Relaxed structures: FeSi

The crystal structure of FeSi was changed from P213 to NiAs type, zinc blende, CsCl type or wurtzite. The composition was held, and the atoms and the lattice relaxed within each structure's symmetry.

FeSi (P63/mmc), started as NiAs type, spin-polarized, relaxed in PBEsol (VASP):
{"group": "P6_3/mmc", "cell": {"a": 2.697, "c": 6.966}, "sites": [["Fe", "2a", 0, 0, 0], ["Si", "2c", "1/3", "2/3", 0.25]]}

FeSi (F-43m), spin-polarized, unstable to distortion according to a learned potential, relaxed in PBEsol (VASP):
{"group": "F-43m", "cell": {"a": 5.101}, "sites": [["Fe", "4a", 0, 0, 0], ["Si", "4d", 0.25, 0.25, 0.75]]}

FeSi (F-43m), spin-polarized, unstable to distortion according to a learned potential, relaxed in LDA (GPAW) (doubtful):
{"group": "F-43m", "cell": {"a": 5.023}, "sites": [["Fe", "4a", 0, 0, 0], ["Si", "4d", 0.25, 0.25, 0.75]]}

FeSi (Pm-3m), relaxed in PBEsol (VASP):
{"group": "Pm-3m", "cell": {"a": 2.733}, "sites": [["Fe", "1a", 0, 0, 0], ["Si", "1b", 0.5, 0.5, 0.5]]}

FeSi (P63/mmc), started as wurtzite, spin-polarized, unstable to distortion according to a learned potential, relaxed in PBEsol (VASP):
{"group": "P6_3/mmc", "cell": {"a": 3.918, "c": 4.489}, "sites": [["Fe", "2d", "1/3", "2/3", 0.75], ["Si", "2c", "1/3", "2/3", 0.25]]}

FeSi (P63/mmc), started as wurtzite, spin-polarized, unstable to distortion according to a learned potential, relaxed in LDA (SIESTA) (doubtful):
{"group": "P6_3/mmc", "cell": {"a": 3.87, "c": 4.458}, "sites": [["Fe", "2d", "1/3", "2/3", 0.75], ["Si", "2c", "1/3", "2/3", 0.25]]}
